Relaxed structures: LaY2ScP4

The Sc and Y atoms of LaY2ScP4 were arranged in different patterns on the sites that they share. All patterns used one cell of 16 atoms with 6 of these sites, and the atoms and the lattice relaxed.

LaY2ScP4 (P2/m), relaxed in r2SCAN (VASP):
{"group": "P2/m", "cell": {"a": 6.977, "b": 4.037, "c": 6.989, "beta": 109.4}, "sites": [["La", "1a", 0, 0, 0], ["P", "2m", 0.2636, 0, 0.7546], ["P", "2n", 0.2642, 0.5, 0.2548], ["Sc", "1e", 0.5, 0.5, 0], ["Y", "1f", 0, 0.5, 0.5], ["Y", "1g", 0.5, 0, 0.5]]}

LaY2ScP4 (P2/m), relaxed in PBEsol (VASP):
{"group": "P2/m", "cell": {"a": 6.876, "b": 3.981, "c": 6.891, "beta": 109.39}, "sites": [["La", "1a", 0, 0, 0], ["P", "2m", 0.2642, 0, 0.7552], ["P", "2n", 0.2648, 0.5, 0.2546], ["Sc", "1e", 0.5, 0.5, 0], ["Y", "1f", 0, 0.5, 0.5], ["Y", "1g", 0.5, 0, 0.5]]}

LaY2ScP4 (Cmmm), relaxed in r2SCAN (VASP):
{"group": "Cmmm", "cell": {"a": 8.041, "b": 11.385, "c": 4.027}, "sites": [["La", "2b", 0, 0.5, 0], ["P", "4h", 0.231, 0, 0.5], ["P", "4i", 0, 0.2407, 0], ["Sc", "2a", 0, 0, 0], ["Y", "4f", 0.25, 0.25, 0.5]]}

LaY2ScP4 (Cmmm), relaxed in PBEsol (VASP):
{"group": "Cmmm", "cell": {"a": 7.927, "b": 11.226, "c": 3.972}, "sites": [["La", "2a", 0, 0, 0], ["P", "4h", 0.2302, 0.5, 0.5], ["P", "4i", 0, 0.2597, 0], ["Sc", "2b", 0, 0.5, 0], ["Y", "4f", 0.25, 0.25, 0.5]]}

LaY2ScP4 (Imma), Imma order with 62% unlike pairs, relaxed in PBEsol (VASP):
{"group": "Imma", "cell": {"a": 7.965, "b": 11.251, "c": 7.971}, "sites": [["La", "4c", 0.25, 0.25, 0.25], ["P", "4e", 0, 0.25, 0.5098], ["P", "4e", 0, 0.25, 0.9904], ["P", "8g", 0.25, 0.0045, 0.75], ["Sc", "4a", 0, 0, 0], ["Y", "4b", 0, 0, 0.5], ["Y", "4d", 0.25, 0.25, 0.75]]}

LaY2ScP4 (Imma), Imma order with 46% unlike pairs, relaxed in r2SCAN (VASP):
{"group": "Imma", "cell": {"a": 8.066, "b": 8.078, "c": 11.397}, "sites": [["La", "4c", 0.25, 0.25, 0.25], ["P", "8h", 0, 0.0095, 0.7453], ["P", "8i", 0.2409, 0.25, 0.5045], ["Sc", "4b", 0, 0, 0.5], ["Y", "4a", 0, 0, 0], ["Y", "4d", 0.25, 0.25, 0.75]]}

LaY2ScP4 (Imma), Imma order with 46% unlike pairs, relaxed in PBEsol (VASP):
{"group": "Imma", "cell": {"a": 7.952, "b": 7.967, "c": 11.236}, "sites": [["La", "4c", 0.25, 0.25, 0.25], ["P", "8h", 0, 0.0097, 0.7449], ["P", "8i", 0.2403, 0.25, 0.5045], ["Sc", "4b", 0, 0, 0.5], ["Y", "4a", 0, 0, 0], ["Y", "4d", 0.25, 0.25, 0.75]]}
